Crystal record: CrMnTe2 (R3m)

The starting structure is that of MnTe (F-43m), with 1/2 of the Mn replaced by Cr in one ordered arrangement.

How was it computed?
PBE: plane-wave DFT (GPAW), gave the structure
MACE-MPA-0: machine-learned potential, relaxed for itself
LDA: plane-wave DFT (VASP), at the PBE geometry

Computing times, on virtual CPUs of a shared server
Method | k-points | One run
PBE (GPAW) | 11×11×11 | 7.2 min on 8 CPUs
LDA (VASP) | 11×11×11 | not given
MACE-MPA-0 | n/a | under 1 s on 1 CPU
One run is the wall time to compute the 4-atom cell from scratch, at fixed geometry with those k-points, plus any analysis of its bands, orbitals and charges, which differs between methods.

The density of states is a broadened average over interpolated bands, and can be 20% or more from the value at the Fermi level itself. The formation energy's elemental references include antiferromagnetic fcc Mn. The Fermi velocity is from interpolated bands, which at times puts it 10 to 20% too low. Bulk CrMnTe2 was computed with parallel spins. At its relaxed geometry under PBE, the lower of two antiparallel starts ends within 15 meV per magnetic atom, so the true order is left open.

Where are the atoms?
The crystal is trigonal (R3m). Its primitive cell in JSON:
{"lattice_angstrom": [[-4.422, 0.0, 0.0], [2.211, -3.8296, 0.0], [2.211, 1.2765, 7.3657]], "species": ["Cr", "Mn", "Te", "Te"], "fractional": [[0.9995, 0.4998, 0.4993], [0.0033, 0.0017, 0.005], [0.2479, 0.124, 0.3719], [0.2492, 0.6246, 0.8739]]}

What does the calculation predict?
Property | PBE | MACE-MPA-0 | LDA
Formation energy (eV/atom) | 0.066 | −0.035 | n/a
Spin moment per atom (μB) | 2.25 | n/a | 2.22
Volume per atom (Å³) | 31.18 | 31.87 | n/a
Bulk modulus (GPa) | n/a | 37 | n/a
Density of states at E_F (states/eV per atom) | 0.50 | n/a | 0.87
Mean Fermi velocity (10⁵ m/s) | 3.5 | n/a | 2.4

It has no band gap in PBE.

What is known of its stability?
At 0 K, MACE-MPA-0 finds no imaginary vibration in a supercell of 16 atoms. In PBE it is unstable against its elements.